Relaxed structures: IrAgCuAl5

In IrAgCuAl5, every Ir atom was replaced by Co, Ni, Rh or Pt. Each began in the structure of IrAgCuAl5, and the atoms and the lattice relaxed within its symmetry.

IrAgCuAl5 (P3m1), unstable to distortion according to a learned potential, relaxed in PBEsol (VASP):
{"group": "P3m1", "cell": {"a": 4.262, "c": 7.901}, "sites": [["Ag", "1b", "1/3", "2/3", 0.2738], ["Al", "1a", 0, 0, 0.1987], ["Al", "1a", 0, 0, 0.7941], ["Al", "1b", "1/3", "2/3", 0.6118], ["Al", "1c", "2/3", "1/3", 0.043], ["Al", "1c", "2/3", "1/3", 0.4183], ["Cu", "1b", "1/3", "2/3", 0.9305], ["Ir", "1c", "2/3", "1/3", 0.73]]}

IrAgCuAl5 (P3m1), unstable to distortion according to a learned potential, relaxed in OFR2 (VASP):
{"group": "P3m1", "cell": {"a": 4.251, "c": 7.889}, "sites": [["Ag", "1b", "1/3", "2/3", 0.2754], ["Al", "1a", 0, 0, 0.1945], ["Al", "1a", 0, 0, 0.7973], ["Al", "1b", "1/3", "2/3", 0.6126], ["Al", "1c", "2/3", "1/3", 0.0424], ["Al", "1c", "2/3", "1/3", 0.4171], ["Cu", "1b", "1/3", "2/3", 0.9319], ["Ir", "1c", "2/3", "1/3", 0.7288]]}

CoAgCuAl5 (P3m1), unstable to distortion according to a learned potential, relaxed in PBEsol (VASP):
{"group": "P3m1", "cell": {"a": 4.183, "c": 7.805}, "sites": [["Ag", "1b", "1/3", "2/3", 0.2768], ["Al", "1a", 0, 0, 0.1969], ["Al", "1a", 0, 0, 0.7862], ["Al", "1b", "1/3", "2/3", 0.6169], ["Al", "1c", "2/3", "1/3", 0.0312], ["Al", "1c", "2/3", "1/3", 0.4321], ["Co", "1c", "2/3", "1/3", 0.7316], ["Cu", "1b", "1/3", "2/3", 0.9284]]}

CoAgCuAl5 (P3m1), unstable to distortion according to a learned potential, relaxed in OFR2 (VASP):
{"group": "P3m1", "cell": {"a": 4.173, "c": 7.79}, "sites": [["Ag", "1b", "1/3", "2/3", 0.2779], ["Al", "1a", 0, 0, 0.1933], ["Al", "1a", 0, 0, 0.789], ["Al", "1b", "1/3", "2/3", 0.6174], ["Al", "1c", "2/3", "1/3", 0.0313], ["Al", "1c", "2/3", "1/3", 0.4311], ["Co", "1c", "2/3", "1/3", 0.7309], ["Cu", "1b", "1/3", "2/3", 0.929]]}

NiAgCuAl5 (P3m1), unstable to distortion according to a learned potential, relaxed in PBEsol (VASP):
{"group": "P3m1", "cell": {"a": 4.219, "c": 7.739}, "sites": [["Ag", "1b", "1/3", "2/3", 0.2799], ["Al", "1a", 0, 0, 0.187], ["Al", "1a", 0, 0, 0.8026], ["Al", "1b", "1/3", "2/3", 0.6157], ["Al", "1c", "2/3", "1/3", 0.0331], ["Al", "1c", "2/3", "1/3", 0.4222], ["Cu", "1b", "1/3", "2/3", 0.9325], ["Ni", "1c", "2/3", "1/3", 0.7271]]}

NiAgCuAl5 (P3m1), unstable to distortion according to a learned potential, relaxed in OFR2 (VASP):
{"group": "P3m1", "cell": {"a": 4.208, "c": 7.723}, "sites": [["Ag", "1b", "1/3", "2/3", 0.2808], ["Al", "1a", 0, 0, 0.1851], ["Al", "1a", 0, 0, 0.8045], ["Al", "1b", "1/3", "2/3", 0.6163], ["Al", "1c", "2/3", "1/3", 0.0329], ["Al", "1c", "2/3", "1/3", 0.4213], ["Cu", "1b", "1/3", "2/3", 0.9331], ["Ni", "1c", "2/3", "1/3", 0.7261]]}

RhAgCuAl5 (P3m1), relaxed in PBEsol (VASP):
{"group": "P3m1", "cell": {"a": 4.255, "c": 7.863}, "sites": [["Ag", "1b", "1/3", "2/3", 0.2734], ["Al", "1a", 0, 0, 0.1967], ["Al", "1a", 0, 0, 0.7985], ["Al", "1b", "1/3", "2/3", 0.6111], ["Al", "1c", "2/3", "1/3", 0.0416], ["Al", "1c", "2/3", "1/3", 0.4193], ["Cu", "1b", "1/3", "2/3", 0.9289], ["Rh", "1c", "2/3", "1/3", 0.7306]]}

RhAgCuAl5 (P3m1), relaxed in OFR2 (VASP):
{"group": "P3m1", "cell": {"a": 4.244, "c": 7.853}, "sites": [["Ag", "1b", "1/3", "2/3", 0.2748], ["Al", "1a", 0, 0, 0.193], ["Al", "1a", 0, 0, 0.8018], ["Al", "1b", "1/3", "2/3", 0.6118], ["Al", "1c", "2/3", "1/3", 0.0412], ["Al", "1c", "2/3", "1/3", 0.4181], ["Cu", "1b", "1/3", "2/3", 0.9297], ["Rh", "1c", "2/3", "1/3", 0.7296]]}

PtAgCuAl5 (P3m1), unstable to distortion according to a learned potential, relaxed in PBEsol (VASP):
{"group": "P3m1", "cell": {"a": 4.3, "c": 7.837}, "sites": [["Ag", "1b", "1/3", "2/3", 0.2776], ["Al", "1a", 0, 0, 0.1863], ["Al", "1a", 0, 0, 0.8164], ["Al", "1b", "1/3", "2/3", 0.6103], ["Al", "1c", "2/3", "1/3", 0.0421], ["Al", "1c", "2/3", "1/3", 0.4075], ["Cu", "1b", "1/3", "2/3", 0.9363], ["Pt", "1c", "2/3", "1/3", 0.7235]]}

PtAgCuAl5 (P3m1), unstable to distortion according to a learned potential, relaxed in OFR2 (VASP):
{"group": "P3m1", "cell": {"a": 4.289, "c": 7.826}, "sites": [["Ag", "1b", "1/3", "2/3", 0.2788], ["Al", "1a", 0, 0, 0.1844], ["Al", "1a", 0, 0, 0.8181], ["Al", "1b", "1/3", "2/3", 0.6111], ["Al", "1c", "2/3", "1/3", 0.0416], ["Al", "1c", "2/3", "1/3", 0.4065], ["Cu", "1b", "1/3", "2/3", 0.9373], ["Pt", "1c", "2/3", "1/3", 0.7223]]}
